Relaxed structures: ZrPt2Se5Te

Sheets with different numbers of (001) layers were taken from layered ZrPt2Se5Te, stacked as in the bulk. Indices refer to the conventional cell of the ordered crystal (Cm). Each sheet stands free in vacuum, and its atoms and in-plane lattice relaxed.

ZrPt2Se5Te (Cm), relaxed in rVV10 (our DFT code):
{"group": "Cm", "cell": {"a": 6.469, "b": 11.307, "c": 6.471, "beta": 107.82}, "sites": [["Pt", "4b", 0.3504, 0.3333, 0.0015], ["Se", "2a", 0.0457, 0, 0.2737], ["Se", "4b", 0.0899, 0.3331, 0.233], ["Se", "4b", 0.0958, 0.1819, 0.7515], ["Te", "2a", 0.1021, 0.5, 0.7436], ["Zr", "2a", 0.2801, 0, 0.0106]]}

A sheet of ZrPt2Se5Te (Cm), 1 layer, relaxed in HSE06+D3 (VASP):
9
Lattice="6.3461 0 0 -3.1731 5.5031 0 0 0 16.2657" pbc="T T F"
Se 6.092 0 6.563
Se 3.309 1.86 6.774
Se 0.136 3.644 6.774
Zr 1.799 0 8.102
Pt -0.967 1.847 8.182
Pt 2.206 3.656 8.182
Te 4.335 0 9.74
Se 1.065 2 9.679
Se 4.238 3.503 9.679

A sheet of ZrPt2Se5Te (Cm), 1 layer, relaxed in rVV10 (our DFT code):
9
Lattice="6.4559 0 0 -3.228 5.6171 0 0 0 16.2657" pbc="T T F"
Se 6.207 0 6.501
Se 3.352 1.884 6.742
Se 0.124 3.733 6.742
Zr 1.803 0 8.099
Pt -0.975 1.879 8.182
Pt 2.253 3.739 8.182
Se 1.1 2.027 9.723
Se 4.328 3.59 9.723
Te 4.402 0 9.783

A sheet of ZrPt2Se5Te (Cm), 1 layer, relaxed in r2SCAN+D3(BJ) (our DFT code):
9
Lattice="6.3653 0 0 -3.1827 5.5259 0 0 0 16.2657" pbc="T T F"
Se 6.112 0 6.549
Se 3.314 1.87 6.765
Se 0.131 3.656 6.765
Zr 1.8 0 8.099
Pt -0.968 1.852 8.183
Pt 2.215 3.674 8.183
Se 1.071 2.003 9.688
Se 4.253 3.523 9.688
Te 4.351 0 9.756

A sheet of ZrPt2Se5Te (Cm), 2 layers, relaxed in HSE06+D3 (VASP):
18
Lattice="6.3458 0 0 -3.1729 5.5068 0 0 0 22.424" pbc="T T F"
Se 6.076 0 6.493
Se 3.293 1.86 6.708
Se 0.12 3.647 6.708
Zr 1.778 0 8.037
Pt -0.981 1.847 8.113
Pt 2.192 3.66 8.113
Se 1.052 2.005 9.608
Se 4.225 3.501 9.608
Te 4.313 0 9.662
Se 1.701 0 12.79
Se 5.266 1.857 13.006
Se 2.093 3.65 13.006
Zr 3.751 0 14.333
Pt 0.992 1.848 14.407
Pt 4.165 3.659 14.407
Se 3.025 2.003 15.907
Se -0.148 3.504 15.907
Te 6.291 0 15.962

A sheet of ZrPt2Se5Te (Cm), 2 layers, relaxed in rVV10 (our DFT code):
18
Lattice="6.4636 0 0 -3.2318 5.6306 0 0 0 22.424" pbc="T T F"
Se 6.213 0 6.48
Se 3.351 1.887 6.723
Se 0.119 3.743 6.723
Zr 1.8 0 8.08
Pt -0.978 1.881 8.16
Pt 2.254 3.75 8.16
Se 1.102 2.039 9.697
Se 4.334 3.592 9.697
Te 4.397 0 9.755
Se 1.731 0 12.679
Se 5.337 1.885 12.926
Se 2.105 3.746 12.926
Zr 3.778 0 14.29
Pt 1.008 1.882 14.36
Pt 4.24 3.749 14.36
Se 3.087 2.034 15.903
Se -0.145 3.596 15.903
Te 6.385 0 15.955

A sheet of ZrPt2Se5Te (Cm), 2 layers, relaxed in r2SCAN+D3(BJ) (our DFT code):
18
Lattice="6.365 0 0 -3.1825 5.5311 0 0 0 22.424" pbc="T T F"
Se 6.105 0 6.525
Se 3.303 1.869 6.744
Se 0.121 3.662 6.744
Zr 1.786 0 8.08
Pt -0.975 1.852 8.158
Pt 2.207 3.679 8.158
Te 4.337 0 9.724
Se 1.064 2.012 9.662
Se 4.246 3.519 9.662
Se 1.698 0 12.731
Se 5.272 1.87 12.952
Se 2.089 3.662 12.952
Zr 3.749 0 14.284
Pt 0.992 1.853 14.365
Pt 4.174 3.678 14.365
Te 6.304 0 15.932
Se 3.032 2.005 15.87
Se -0.151 3.526 15.87

A sheet of ZrPt2Se5Te (Cm), 3 layers, relaxed in HSE06+D3 (VASP):
27
Lattice="6.3458 0 0 -3.1729 5.5099 0 0 0 28.5823" pbc="T T F"
Se 6.083 0 6.461
Se 3.299 1.86 6.677
Se 0.126 3.65 6.677
Zr 1.783 0 8.007
Pt -0.975 1.847 8.081
Pt 2.198 3.663 8.081
Te 4.319 0 9.63
Se 1.059 2.008 9.576
Se 4.232 3.502 9.576
Se 1.691 0 12.718
Se 5.256 1.856 12.939
Se 2.083 3.654 12.939
Zr 3.735 0 14.267
Pt 0.984 1.847 14.338
Pt 4.157 3.663 14.338
Se 3.018 2.008 15.835
Se -0.155 3.501 15.835
Te 6.274 0 15.882
Se 3.63 0 18.982
Se 0.85 1.858 19.198
Se 4.023 3.652 19.198
Zr 5.68 0 20.524
Pt 2.922 1.848 20.598
Pt -0.251 3.662 20.598
Se 4.956 2.004 22.097
Se 1.783 3.506 22.097
Te 1.875 0 22.152

A sheet of ZrPt2Se5Te (Cm), 3 layers, relaxed in rVV10 (our DFT code):
27
Lattice="6.4661 0 0 -3.233 5.6372 0 0 0 28.5823" pbc="T T F"
Se 6.213 0 6.475
Se 3.349 1.889 6.718
Se 0.116 3.748 6.718
Zr 1.798 0 8.073
Pt -0.981 1.882 8.153
Pt 2.252 3.755 8.153
Te 4.397 0 9.748
Se 1.101 2.042 9.688
Se 4.334 3.595 9.688
Se 1.731 0 12.657
Se 5.334 1.885 12.905
Se 2.101 3.752 12.905
Zr 3.773 0 14.272
Pt 1.007 1.881 14.337
Pt 4.24 3.756 14.337
Te 6.377 0 15.928
Se 3.089 2.045 15.879
Se -0.144 3.592 15.879
Se 3.712 0 18.846
Se 0.853 1.886 19.093
Se 4.086 3.751 19.093
Zr 5.759 0 20.457
Pt 2.989 1.883 20.525
Pt -0.244 3.754 20.525
Te 1.903 0 22.119
Se 5.069 2.037 22.067
Se 1.836 3.6 22.067

A sheet of ZrPt2Se5Te (Cm), 3 layers, relaxed in r2SCAN+D3(BJ) (our DFT code):
27
Lattice="6.3646 0 0 -3.1823 5.533 0 0 0 28.5823" pbc="T T F"
Se 6.105 0 6.511
Se 3.304 1.87 6.73
Se 0.121 3.663 6.73
Zr 1.787 0 8.067
Pt -0.974 1.853 8.143
Pt 2.208 3.68 8.143
Se 1.065 2.013 9.647
Se 4.247 3.52 9.647
Te 4.338 0 9.71
Se 1.696 0 12.704
Se 5.266 1.868 12.929
Se 2.084 3.665 12.929
Zr 3.741 0 14.265
Pt 0.989 1.852 14.339
Pt 4.171 3.681 14.339
Se 3.029 2.013 15.844
Se -0.153 3.52 15.844
Te 6.294 0 15.9
Se 3.639 0 18.904
Se 0.848 1.87 19.126
Se 4.03 3.663 19.126
Zr 5.69 0 20.457
Pt 2.933 1.854 20.538
Pt -0.249 3.679 20.538
Se 4.974 2.006 22.044
Se 1.791 3.527 22.044
Te 1.88 0 22.106
